Relaxed structures: KNbO3

In KNbO3, every K atom was replaced by Li or Na. Each began in the structure of KNbO3, and the atoms and the lattice relaxed within its symmetry.

LiNbO3 (Amm2), unstable to distortion according to a learned potential, relaxed in PBEsol (VASP):
{"group": "Amm2", "cell": {"a": 3.857, "b": 5.482, "c": 5.801}, "sites": [["Li", "2b", 0.5, 0, 0.4004], ["Nb", "2a", 0, 0, 0.0127], ["O", "2b", 0.5, 0, 0.0704], ["O", "4d", 0, 0.2378, 0.3123]]}
